Monoclinic Cd2SnS3 from first principles

Cd2SnS3 was modelled from Pb2SnS3 (Imm2) by relaxing it anew from a structure of space group Imm2, then replacing Pb by Cd, then rearranging the Sn and Cd atoms into a pattern of space group C2/m.

Structure relaxed by r2SCAN in our DFT code. Also run on that structure: the hybrid HSE06 (our DFT code). Relaxed separately: PBEsol (our DFT code).

Computing times, on virtual CPUs of a shared AMD EPYC server
Method | k-points | One run
r2SCAN (our DFT code) | 6×6×5 | 2.4 min on 1 CPU
r2SCAN (GPAW) | 6×6×5 | not given
PBEsol (our DFT code) | 6×6×5 | 79 s on 1 CPU
HSE06 (our DFT code) | 6×6×5 | 2.2 min on 8 CPUs
One run is the wall time to compute the 12-atom cell from scratch, at fixed geometry with those k-points, plus any analysis of its bands, orbitals and charges, which differs between methods.

The formation energy's elemental references include the S8 molecule.

The crystal is monoclinic, C2/m (No. 12), with a = 6.823 Å, b = 11.866 Å, c = 6.816 Å, β = 109.3°. Its sites are S 8j (0.251, 0.3391, 0.266), 4i (0.264, 0, 0.251); Sn 4g (0, 0.1659, 0); Cd 4h (0, 0.3326, 1/2), 2c (0, 0, 1/2), 2b (0, 1/2, 0). Cd has 6 S at 2.70 to 2.86 Å; Sn has 6 S at 2.83 to 2.90 Å.

Property | Method and value
Band gap (eV) | r2SCAN gives 0.32, HSE06 gives 0.67, PBEsol gives 0.00
Formation energy (eV/atom) | r2SCAN gives −0.628, PBEsol gives −0.530
Volume per atom (Å³) | r2SCAN gives 21.70, PBEsol gives 20.99
Bulk modulus (GPa) | PBEsol gives 74
Harmonic-mean electron mass (m_e) | r2SCAN gives 0.239, HSE06 gives 0.240
Harmonic-mean hole mass (m_e) | r2SCAN gives 0.36, HSE06 gives 0.34

In r2SCAN the gap is indirect; the valence edge is mainly S p and Sn s. r2SCAN+SOC in our DFT code has no result, as its electronic state failed the program's own checks.

At 0 K, PBEsol finds no imaginary vibration at the zone centre.